Relaxed structures: Rb2CuCl2Br2

In Rb2CuCl2Br2, one Cu atom in 4 was replaced by Ga or Ag. All runs used one cell of 28 atoms, in which the atoms and the lattice relaxed.

Rb2CuCl2Br2 (P21/c), spin-polarized, relaxed in PBEsol (GPAW) (doubtful: the run may have ended in a false, metastable or unconverged electronic or spin state):
{"group": "P2_1/c", "cell": {"a": 8.873, "b": 6.971, "c": 6.971, "beta": 113.12}, "sites": [["Br", "4e", 0.3045, 0.5, 0.6522], ["Cl", "4e", 0, 0.2492, 0.2492], ["Cu", "2a", 0, 0, 0], ["Rb", "4e", 0.2683, 0.5, 0.1341]]}

Ga substituting for Cu in Rb2CuCl2Br2 (P21/c), 1 in 4, spin-polarized, relaxed in PBEsol (GPAW):
28
Lattice="8.1515 -3.5368 0.0008 0.0013 7.0751 7.0738 -0.0001 -7.0755 7.0742" pbc="T T T"
Ga 0 0 0
Cl 8.147 -5.199 1.666
Cl 0.005 1.663 1.666
Cu 0 -3.538 3.537
Br 2.473 -3.54 3.539
Br 5.68 0.003 3.54
Cu 0.001 3.538 3.537
Rb 5.949 -3.536 3.568
Rb 2.202 0 3.567
Cl 0.007 -1.834 5.234
Cl 8.147 -1.705 5.237
Cl 0.005 -5.413 5.409
Br 2.61 -7.076 7.074
Rb 5.998 -7.042 7.076
Rb 2.199 -3.507 7.075
Br 5.728 -3.536 7.074
Cu 0.001 0 7.074
Br 2.425 -0.002 7.075
Rb 5.953 -0.03 7.074
Rb 2.155 3.504 7.073
Br 5.542 3.539 7.074
Cl 0.006 -1.832 8.912
Cl 8.146 -1.703 8.915
Br 2.473 -3.54 10.609
Rb 5.95 -3.537 10.582
Rb 2.204 -0.001 10.58
Br 5.68 0.003 10.61
Cl 8.148 -5.201 12.482

Ag substituting for Cu in Rb2CuCl2Br2 (P21/c), 1 in 4, spin-polarized, relaxed in PBEsol (GPAW) (doubtful: the run may have ended in a false, metastable or unconverged electronic or spin state):
28
Lattice="8.2041 -3.5162 0.0014 0.0005 7.0308 7.0316 0.001 -7.0331 7.0338" pbc="T T T"
Ag 0 0 0
Cl 8.201 -5.356 1.846
Cl 0.003 1.836 1.84
Cu 0.001 -3.517 3.517
Br 2.507 -3.515 3.518
Rb 6.003 -3.518 3.524
Rb 2.202 -0.001 3.522
Br 5.698 -0.001 3.518
Cu 0 3.515 3.516
Cl 8.201 -1.776 5.289
Cl 0.004 -1.738 5.293
Br 2.624 -7.029 7.034
Rb 6.035 -7.029 7.034
Rb 2.201 -3.511 7.032
Br 5.716 -3.517 7.034
Cu 0.001 -0.001 7.033
Br 2.489 -0.002 7.033
Rb 6.005 -0.008 7.034
Rb 2.17 3.51 7.033
Br 5.581 3.511 7.033
Cl 8.202 -1.781 8.774
Cl 0.005 -1.743 8.778
Br 2.508 -3.517 10.548
Rb 6.003 -3.518 10.545
Rb 2.203 0 10.543
Br 5.699 -0.003 10.549
Cl 8.202 -5.354 12.227
Cl 0.005 1.837 12.221
